Relaxed structures: PtAs2

In PtAs2, every Pt atom was replaced by Ni or Pd. Each began in the structure of PtAs2, and the atoms and the lattice relaxed within its symmetry.

NiAs2 (Pa-3), relaxed in PBE (VASP):
{"group": "Pa-3", "cell": {"a": 5.796}, "sites": [["As", "8c", 0.1233, 0.6233, 0.8767], ["Ni", "4a", 0, 0, 0]]}

PdAs2 (Pa-3), relaxed in PBE (VASP):
{"group": "Pa-3", "cell": {"a": 6.077}, "sites": [["As", "8c", 0.1168, 0.6168, 0.8832], ["Pd", "4a", 0, 0, 0]]}

NiAs2 (Pa-3), held on the lattice of PtAs2, relaxed in PBE (VASP):
{"group": "Pa-3", "cell": {"a": 6.058}, "sites": [["As", "8c", 0.1207, 0.6207, 0.8793], ["Ni", "4a", 0, 0, 0]]}
